Computed properties of Mn4C3O (Cmmm)

Mn4C3O was derived from Ti4C3O (Cmmm) by replacing Ti by Mn.

Method
The geometry is from r2SCAN (our DFT code, 500 eV cutoff) under symmetry constraints. Single-point runs followed with the hybrid HSE06 (our DFT code). Values from PBEsol (our DFT code) follow a separate relaxation.

Computing times, on virtual CPUs of a shared AMD EPYC server
Method | k-points | One run
r2SCAN (our DFT code) | 8×8×13 | 1.9 min on 1 CPU
r2SCAN (VASP) | 8×8×13 | not given
PBEsol (our DFT code) | 8×8×13 | 69 s on 1 CPU
HSEsol (our DFT code) | 5×5×7 | 55 s on 4 CPUs
HSE06 (our DFT code) | 7×7×11 | 51 s on 8 CPUs
PBEsol+DMFT (w2dynamics) | 14×8×8 | not given
One run is the wall time to compute the 8-atom cell from scratch, at fixed geometry with those k-points, plus any analysis of its bands, orbitals and charges, which differs between methods. DMFT's k-points and times are for primitive cells, which can have fewer atoms, and one run covers its bands and all the iterations of its loop.

r2SCAN tends to overstate a metal's moments. The formation energy's elemental references include diamond-cubic C and antiferromagnetic fcc Mn. HSE06 tends to make a metal's bands too wide and its moments too large, so a GGA is often nearer to measurement. The density of states is a broadened average over interpolated bands, and can be 20% or more from the value at the Fermi level itself. Bulk Mn4C3O was computed with parallel spins. At its relaxed geometry under PBEsol, the lower of two antiparallel starts ends about 140 meV per magnetic atom higher, and no other order was tried. That test may not hold for r2SCAN, which finds much larger moments.

Properties
Property | Method and value
Formation energy (eV/atom) | r2SCAN gives −0.353, PBEsol gives −0.189
Spin moment per atom (μB) | r2SCAN gives 1.55, HSE06 gives 1.68, PBEsol gives 1.12
Volume per atom (Å³) | r2SCAN gives 9.14, PBEsol gives 8.47
Bulk modulus (GPa) | PBEsol gives 263
Density of states at E_F (states/eV per atom) | r2SCAN gives 0.37, HSE06 gives 0.17, PBEsol gives 0.49
Shear modulus (GPa) | PBEsol gives 130

It has no band gap in r2SCAN, and the states at the Fermi level are mainly Mn d. It has none in HSE06 either. The machine-learned potential SevenNet-0 has no result, as it relaxes the crystal to another structure. Dynamical mean-field theory (PBEsol+DMFT in w2dynamics; U = 6.8 eV and J = 0.76 eV on Mn d; a static U of 8 eV on O p) describes the paramagnet at 600 K. Such results depend on U and J, and some true Mott insulators stay metals. The paramagnet is a bad metal, in which d electrons of Mn scatter too strongly to form quasiparticles, so it has no mass enhancement. It has unscreened d moments of up to 2.9 μB.

Structure
data_Mn4C3O
_symmetry_space_group_name_H-M 'Cmmm'
_symmetry_Int_Tables_number 65
_cell_length_a 5.924
_cell_length_b 8.412
_cell_length_c 2.936
_cell_angle_alpha 90
_cell_angle_beta 90
_cell_angle_gamma 90
loop_
_atom_site_label
_atom_site_fract_x
_atom_site_fract_y
_atom_site_fract_z
C1 0 0.5 0.5
C2 0.25 0.25 0
O1 0 0 0.5
Mn1 0.2609 0 0
Mn2 0 0.2595 0.5